Relaxed structures: HfWSi

In HfWSi, one Si atom in 8 was replaced by C, As or Sb. All runs used one cell of 24 atoms, in which the atoms and the lattice relaxed.

C substituting for Si in HfWSi (Pnma), 1 in 8, relaxed in r2SCAN (VASP):
24
Lattice="0 -6.961 0 6.8278 -3.4805 -0.0107 -0.0127 3.4805 8.0895" pbc="T T T"
W 4.357 -6.091 0.543
W 4.357 -2.61 0.498
Si 1.73 -6.091 1.144
Si 1.8 -2.61 1.144
Hf 6.509 -7.776 1.392
Hf 6.509 -4.406 1.392
Hf 3.233 -4.425 2.702
Hf 3.233 -0.796 2.702
C 5.233 -6.091 2.855
Si 5.172 -2.61 2.911
W 0.887 -2.61 3.52
W 0.888 0.87 3.565
W 5.848 -7.714 4.454
W 5.848 -4.468 4.454
Si 1.618 -4.335 5.164
Si 1.618 -0.886 5.164
Hf 3.65 -6.091 5.416
Hf 3.685 -2.61 5.363
Hf 0.277 0.87 6.744
Hf 0.245 -2.61 6.755
Si 5.058 -4.336 6.937
Si 5.058 -0.885 6.937
W 2.485 -4.337 7.595
W 2.485 -0.884 7.595

C substituting for Si in HfWSi (Pnma), 1 in 8, relaxed in PBEsol (VASP):
24
Lattice="0 -6.9166 0 6.8057 -3.4583 -0.0143 -0.0169 3.4583 8.0612" pbc="T T T"
W 4.341 -2.594 0.497
W 4.342 -6.052 0.55
Si 1.719 -6.052 1.141
Si 1.797 -2.594 1.142
Hf 6.485 -7.724 1.386
Hf 6.485 -4.38 1.386
Hf 3.229 -4.402 2.694
Hf 3.229 -0.786 2.694
C 5.223 -6.052 2.826
Si 5.154 -2.594 2.9
W 0.876 -2.594 3.501
W 0.879 0.865 3.549
W 5.824 -7.656 4.433
W 5.824 -4.448 4.433
Si 1.608 -4.306 5.147
Si 1.608 -0.881 5.147
Hf 3.668 -2.594 5.34
Hf 3.631 -6.052 5.396
Hf 0.239 -2.594 6.736
Hf 0.272 0.865 6.72
Si 5.039 -4.305 6.908
Si 5.039 -0.882 6.908
W 2.477 -4.308 7.564
W 2.477 -0.879 7.564

As substituting for Si in HfWSi (Pnma), 1 in 8, relaxed in r2SCAN (VASP):
24
Lattice="0 -7.0222 0 6.9063 -3.5111 0.0043 0.0051 3.5111 8.154" pbc="T T T"
W 4.37 -6.144 0.471
W 4.381 -2.633 0.498
Si 1.775 -6.144 1.147
Si 1.762 -2.633 1.135
Hf 6.63 -7.912 1.354
Hf 6.63 -4.377 1.354
Hf 3.145 -4.37 2.719
Hf 3.145 -0.897 2.719
As 5.197 -6.144 2.931
Si 5.225 -2.633 2.933
W 0.943 -2.633 3.587
W 0.933 0.878 3.589
W 5.992 -7.917 4.584
W 5.992 -4.372 4.584
Si 1.687 -4.386 5.227
Si 1.687 -0.88 5.227
Hf 3.751 -2.633 5.437
Hf 3.733 -6.144 5.462
Hf 0.294 -2.633 6.795
Hf 0.295 0.878 6.801
Si 5.147 -4.39 7.011
Si 5.147 -0.876 7.011
W 2.538 -4.388 7.662
W 2.538 -0.879 7.662

As substituting for Si in HfWSi (Pnma), 1 in 8, relaxed in PBEsol (VASP):
24
Lattice="0 -6.9716 0 6.8851 -3.4858 0.0037 0.0044 3.4858 8.1297" pbc="T T T"
W 4.352 -6.1 0.474
W 4.364 -2.614 0.498
Si 1.768 -6.1 1.144
Si 1.757 -2.614 1.134
Hf 6.608 -7.853 1.349
Hf 6.608 -4.347 1.349
Hf 3.138 -4.34 2.712
Hf 3.138 -0.888 2.712
As 5.183 -6.1 2.92
Si 5.208 -2.614 2.923
W 0.937 -2.614 3.572
W 0.927 0.871 3.574
W 5.976 -7.858 4.573
W 5.976 -4.342 4.573
Si 1.682 -4.355 5.213
Si 1.682 -0.874 5.213
Hf 3.722 -6.1 5.441
Hf 3.737 -2.614 5.419
Hf 0.292 -2.614 6.777
Hf 0.293 0.871 6.783
Si 5.131 -4.359 6.989
Si 5.131 -0.87 6.989
W 2.532 -4.356 7.636
W 2.532 -0.872 7.636

Sb substituting for Si in HfWSi (Pnma), 1 in 8, relaxed in r2SCAN (VASP):
24
Lattice="0 -7.0791 0 6.9455 -3.5396 0.0109 0.0129 3.5396 8.2052" pbc="T T T"
W 4.365 -6.194 0.422
W 4.395 -2.655 0.497
Si 1.74 -2.655 1.129
Si 1.807 -6.194 1.154
Hf 6.697 -8.016 1.328
Hf 6.697 -4.372 1.328
Hf 3.102 -4.356 2.73
Hf 3.102 -0.953 2.73
Sb 5.213 -6.194 2.969
Si 5.258 -2.655 2.95
W 0.978 -2.655 3.632
W 0.957 0.885 3.613
W 6.067 -8.057 4.66
W 6.067 -4.332 4.66
Si 1.713 -4.425 5.271
Si 1.713 -0.884 5.271
Hf 3.748 -6.194 5.541
Hf 3.781 -2.655 5.487
Hf 0.314 -2.655 6.827
Hf 0.295 0.885 6.841
Si 5.187 -4.434 7.063
Si 5.187 -0.876 7.063
W 2.56 -4.43 7.712
W 2.56 -0.88 7.712

Sb substituting for Si in HfWSi (Pnma), 1 in 8, relaxed in PBEsol (VASP):
24
Lattice="0 -7.0214 0 6.9272 -3.5107 0.0111 0.0132 3.5107 8.1816" pbc="T T T"
W 4.349 -6.144 0.426
W 4.379 -2.633 0.499
Si 1.735 -2.633 1.128
Si 1.801 -6.144 1.152
Hf 6.678 -7.948 1.322
Hf 6.678 -4.339 1.322
Hf 3.094 -4.322 2.725
Hf 3.094 -0.944 2.725
Si 5.243 -2.633 2.939
Sb 5.2 -6.144 2.962
W 0.973 -2.633 3.617
W 0.952 0.878 3.598
W 6.055 -7.991 4.651
W 6.055 -4.296 4.651
Si 1.71 -4.389 5.257
Si 1.71 -0.877 5.257
Hf 3.741 -6.144 5.522
Hf 3.769 -2.633 5.469
Hf 0.312 -2.633 6.808
Hf 0.295 0.878 6.826
Si 5.175 -4.397 7.042
Si 5.175 -0.869 7.042
W 2.556 -4.394 7.686
W 2.556 -0.872 7.686
